Relaxed structures: ZrMoN2

Hydrostatic pressure was applied to ZrMoN2. The atoms and the lattice relaxed at each pressure.

ZrMoN2 (R-3m), at 5 GPa, relaxed in r2SCAN (VASP):
{"group": "R-3m", "cell": {"a": 3.181, "c": 14.895}, "sites": [["Mo", "3a", 0, 0, 0], ["N", "6c", 0, 0, 0.2501], ["Zr", "3b", 0, 0, 0.5]]}

ZrMoN2 (R-3m), at 5 GPa, relaxed in PBEsol (GPAW):
{"group": "R-3m", "cell": {"a": 3.143, "c": 14.796}, "sites": [["Mo", "3a", 0, 0, 0], ["N", "6c", 0, 0, 0.2513], ["Zr", "3b", 0, 0, 0.5]]}

ZrMoN2 (R-3m), at 10 GPa, relaxed in r2SCAN (VASP):
{"group": "R-3m", "cell": {"a": 3.165, "c": 14.817}, "sites": [["Mo", "3a", 0, 0, 0], ["N", "6c", 0, 0, 0.2503], ["Zr", "3b", 0, 0, 0.5]]}

ZrMoN2 (R-3m), at 10 GPa, relaxed in PBEsol (GPAW):
{"group": "R-3m", "cell": {"a": 3.128, "c": 14.724}, "sites": [["Mo", "3a", 0, 0, 0], ["N", "6c", 0, 0, 0.2514], ["Zr", "3b", 0, 0, 0.5]]}

ZrMoN2 (R-3m), at 20 GPa, relaxed in r2SCAN (VASP):
{"group": "R-3m", "cell": {"a": 3.136, "c": 14.675}, "sites": [["Mo", "3a", 0, 0, 0], ["N", "6c", 0, 0, 0.2505], ["Zr", "3b", 0, 0, 0.5]]}

ZrMoN2 (R-3m), at 20 GPa, relaxed in PBEsol (GPAW):
{"group": "R-3m", "cell": {"a": 3.099, "c": 14.596}, "sites": [["Mo", "3a", 0, 0, 0], ["N", "6c", 0, 0, 0.2515], ["Zr", "3b", 0, 0, 0.5]]}
